Relaxed structures: SnC

The amount of B in SnC was varied, by putting it in place of one C atom in cells of 32, 16 and 8 atoms. In each cell the atoms and the lattice relaxed.

B substituting for C in SnC (F-43m), 6.25% B, relaxed in PBEsol (Quantum ESPRESSO):
{"group": "I-43m", "cell": {"a": 10.094}, "sites": [["B", "2a", 0, 0, 0], ["C", "6b", 0, 0, 0.5], ["C", "24g", 0.0006, 0.2515, 0.2515], ["Sn", "8c", 0.1261, 0.1261, 0.1261], ["Sn", "24g", 0.1243, 0.1243, 0.6256]]}

B substituting for C in SnC (F-43m), 12.5% B, relaxed in PBEsol (Quantum ESPRESSO):
{"group": "F-43m", "cell": {"a": 10.126}, "sites": [["B", "4a", 0, 0, 0], ["C", "4b", 0, 0, 0.5], ["C", "24g", 0.0006, 0.25, 0.25], ["Sn", "16e", 0.1251, 0.1251, 0.6251], ["Sn", "16e", 0.1256, 0.1256, 0.1256]]}

B substituting for C in SnC (F-43m), 25% B, spin-polarized, relaxed in PBEsol (Quantum ESPRESSO):
{"group": "P-43m", "cell": {"a": 5.093}, "sites": [["B", "1a", 0, 0, 0], ["C", "3c", 0, 0.5, 0.5], ["Sn", "4e", 0.2517, 0.2517, 0.2517]]}
